Crystal record: SrCaNi2O4 (Pmmm)

The starting structure is that of Sr3CaCu4O8 (Pmmm), with Cu replaced by Ni, the Sr on one of its sites replaced by Ca, and Ca replaced by Sr.

VASP relaxed the atoms and the lattice in PBE+U, with PBE PAW potentials (O, Ca_pv, Ni_pv, Sr_sv), a 520 eV cutoff, Gaussian smearing of 0.05 eV, U = 6.2 eV on Ni d and 7×6×2 k-points along the computed cell's own vectors. r2SCAN was run once at that geometry, with no U, from the same starting spins. The spins are collinear and spin–orbit coupling is left out, so no moment has an orbital part. An atom's moment is the part within a sphere round it, so the atoms' moments needn't add up to the cell's. In a test, such moments on V to Ni lay typically 0.2 to 0.4 μB from measured ordered moments. In a test, a search of spin orders like the one below ended with antiparallel spins for three in four known antiferromagnets, and with parallel ones for seven in eight ferromagnets.

Computing times, on virtual CPUs of a shared server
Method | k-points | Work | Runs | Total CPU time
PBE+U (VASP) | 7×6×2 | 1 cell of 16 atoms, relaxed | 14 | 12 h
r2SCAN (VASP) | 7×6×2 | 1 cell of 16 atoms, fixed geometry | 1 | 45 min
A total includes any relaxation, mostly from another method's geometry, and further runs for band edges, spin states, other properties or references, whose cells and meshes can differ.

The PBE+U formation energy is against the pure elements, each relaxed by the same method but with no U on Ni. It includes the fitted corrections of Wang et al. (2021) that the Materials Project uses: −0.687 eV for each O and −2.541 eV for each Ni. In a test on known compounds, such values lay typically 0.05 eV per atom from measured enthalpies, and over 0.18 in one case of ten. It doesn't show whether the crystal is stable against other compounds.

The crystal is orthorhombic (Pmmm). Its 16-atom cell in fractional coordinates:
a, b, c = 3.307, 4.071, 15.567 Å; α, β, γ = 90°, 90°, 90°
O 0 0.5 0.8701
O 0 0.5 0.1299
O 0 0.5 0.3701
O 0 0.5 0.6299
O 0 0 0
O 0 0 0.25
O 0 0 0.5
O 0 0 0.75
Ca 0.5 0.5 0.25
Ca 0.5 0.5 0.75
Ni 0 0 0.8737
Ni 0 0 0.1263
Ni 0 0 0.3737
Ni 0 0 0.6263
Sr 0.5 0.5 0
Sr 0.5 0.5 0.5

Spin moments in μB, in the same order of atoms:
PBE+U: 0.06 −0.06 −0.06 0.06 0.00 −0.12 0.00 0.12 0.01 −0.01 1.75 −1.75 −1.75 1.75 0.00 0.00
r2SCAN: 0.02 −0.02 −0.02 0.02 0.00 −0.11 0.00 0.11 0.01 −0.01 1.30 −1.30 −1.30 1.30 0.00 0.00

Property | Method and value
Net spin moment of the 16-atom cell | PBE+U gives 0.00 μB, r2SCAN gives 0.00 μB
Formation energy | PBE+U gives −2.018 eV/atom
Volume | PBE+U gives 13.10 Å³ per atom

In PBE+U the state given has antiparallel spins that cancel, and a gap at the computed k-points. Its spins started with sizes of 3 μB on Ni. The crystal was first relaxed from a start with parallel spins, and two other patterns of signs were then tried at that geometry. The lower lay 28 meV per atom of Ni below the first state, so it was relaxed in its turn and is the one given. The first had parallel spins, with a net moment of 8.00 μB for this cell. An order that wasn't tried may lie lower. The relaxation kept the symmetry of the atoms and their starting spins. Any distortions of under 0.02 Å were then averaged out.